Relaxed structures: ThB6

Biaxial strain was applied to ThB6 in the (001) plane. Positive strain is tensile. The atoms and the rest of the lattice relaxed, so that the only stress is the imposed one.

ThB6 (Pm-3m), relaxed in r2SCAN:
{"group": "Pm-3m", "cell": {"a": 4.108}, "sites": [["B", "6f", 0.1976, 0.5, 0.5], ["Th", "1a", 0, 0, 0]]}

ThB6 (Pm-3m), relaxed in PBEsol:
{"group": "Pm-3m", "cell": {"a": 4.085}, "sites": [["B", "6f", 0.1974, 0.5, 0.5], ["Th", "1a", 0, 0, 0]]}

ThB6 (Pm-3m), relaxed in r2SCAN+SOC:
{"group": "Pm-3m", "cell": {"a": 4.108}, "sites": [["B", "6f", 0.1976, 0.5, 0.5], ["Th", "1a", 0, 0, 0]]}

ThB6 (Pm-3m), -1.6% biaxial strain in the (001) plane, relaxed in r2SCAN:
{"group": "P4/mmm", "cell": {"a": 4.043, "c": 4.118}, "sites": [["B", "2h", 0.5, 0.5, 0.1971], ["B", "4o", 0.1975, 0.5, 0.5], ["Th", "1a", 0, 0, 0]]}

ThB6 (Pm-3m), -1.6% biaxial strain in the (001) plane, relaxed in PBEsol:
{"group": "P4/mmm", "cell": {"a": 4.02, "c": 4.095}, "sites": [["B", "2h", 0.5, 0.5, 0.1969], ["B", "4o", 0.1973, 0.5, 0.5], ["Th", "1a", 0, 0, 0]]}

ThB6 (Pm-3m), -1.6% biaxial strain in the (001) plane, relaxed in r2SCAN+SOC:
{"group": "P4/mmm", "cell": {"a": 4.042, "c": 4.118}, "sites": [["B", "2h", 0.5, 0.5, 0.1971], ["B", "4o", 0.1975, 0.5, 0.5], ["Th", "1a", 0, 0, 0]]}

ThB6 (Pm-3m), -0.8% biaxial strain in the (001) plane, relaxed in r2SCAN:
{"group": "P4/mmm", "cell": {"a": 4.075, "c": 4.113}, "sites": [["B", "2h", 0.5, 0.5, 0.1974], ["B", "4o", 0.1975, 0.5, 0.5], ["Th", "1a", 0, 0, 0]]}

ThB6 (Pm-3m), -0.8% biaxial strain in the (001) plane, relaxed in PBEsol:
{"group": "P4/mmm", "cell": {"a": 4.053, "c": 4.09}, "sites": [["B", "2h", 0.5, 0.5, 0.1971], ["B", "4o", 0.1974, 0.5, 0.5], ["Th", "1a", 0, 0, 0]]}

ThB6 (Pm-3m), -0.8% biaxial strain in the (001) plane, relaxed in r2SCAN+SOC:
{"group": "P4/mmm", "cell": {"a": 4.075, "c": 4.113}, "sites": [["B", "2h", 0.5, 0.5, 0.1973], ["B", "4o", 0.1975, 0.5, 0.5], ["Th", "1a", 0, 0, 0]]}

ThB6 (Pm-3m), +0.8% biaxial strain in the (001) plane, relaxed in r2SCAN:
{"group": "P4/mmm", "cell": {"a": 4.141, "c": 4.103}, "sites": [["B", "2h", 0.5, 0.5, 0.1979], ["B", "4o", 0.1977, 0.5, 0.5], ["Th", "1a", 0, 0, 0]]}

ThB6 (Pm-3m), +0.8% biaxial strain in the (001) plane, relaxed in PBEsol:
{"group": "P4/mmm", "cell": {"a": 4.118, "c": 4.08}, "sites": [["B", "2h", 0.5, 0.5, 0.1977], ["B", "4o", 0.1975, 0.5, 0.5], ["Th", "1a", 0, 0, 0]]}

ThB6 (Pm-3m), +0.8% biaxial strain in the (001) plane, relaxed in r2SCAN+SOC:
{"group": "P4/mmm", "cell": {"a": 4.141, "c": 4.103}, "sites": [["B", "2h", 0.5, 0.5, 0.1979], ["B", "4o", 0.1977, 0.5, 0.5], ["Th", "1a", 0, 0, 0]]}

ThB6 (Pm-3m), +1.6% biaxial strain in the (001) plane, relaxed in r2SCAN:
{"group": "P4/mmm", "cell": {"a": 4.174, "c": 4.099}, "sites": [["B", "2h", 0.5, 0.5, 0.1981], ["B", "4o", 0.1978, 0.5, 0.5], ["Th", "1a", 0, 0, 0]]}

ThB6 (Pm-3m), +1.6% biaxial strain in the (001) plane, relaxed in PBEsol:
{"group": "P4/mmm", "cell": {"a": 4.151, "c": 4.075}, "sites": [["B", "2h", 0.5, 0.5, 0.198], ["B", "4o", 0.1976, 0.5, 0.5], ["Th", "1a", 0, 0, 0]]}

ThB6 (Pm-3m), +1.6% biaxial strain in the (001) plane, relaxed in r2SCAN+SOC:
{"group": "P4/mmm", "cell": {"a": 4.174, "c": 4.098}, "sites": [["B", "2h", 0.5, 0.5, 0.1981], ["B", "4o", 0.1978, 0.5, 0.5], ["Th", "1a", 0, 0, 0]]}

ThB6 (Pm-3m), +1.6% biaxial strain in the (001) plane, other dimensions held, relaxed in r2SCAN:
{"group": "P4/mmm", "cell": {"a": 4.174, "c": 4.108}, "sites": [["B", "2h", 0.5, 0.5, 0.1981], ["B", "4o", 0.1978, 0.5, 0.5], ["Th", "1a", 0, 0, 0]]}

ThB6 (Pm-3m), +1.6% biaxial strain in the (001) plane, other dimensions held, relaxed in PBEsol:
{"group": "P4/mmm", "cell": {"a": 4.151, "c": 4.085}, "sites": [["B", "2h", 0.5, 0.5, 0.198], ["B", "4o", 0.1976, 0.5, 0.5], ["Th", "1a", 0, 0, 0]]}

ThB6 (Pm-3m), +1.6% biaxial strain in the (001) plane, other dimensions held, relaxed in r2SCAN+SOC:
{"group": "P4/mmm", "cell": {"a": 4.174, "c": 4.108}, "sites": [["B", "2h", 0.5, 0.5, 0.1981], ["B", "4o", 0.1978, 0.5, 0.5], ["Th", "1a", 0, 0, 0]]}
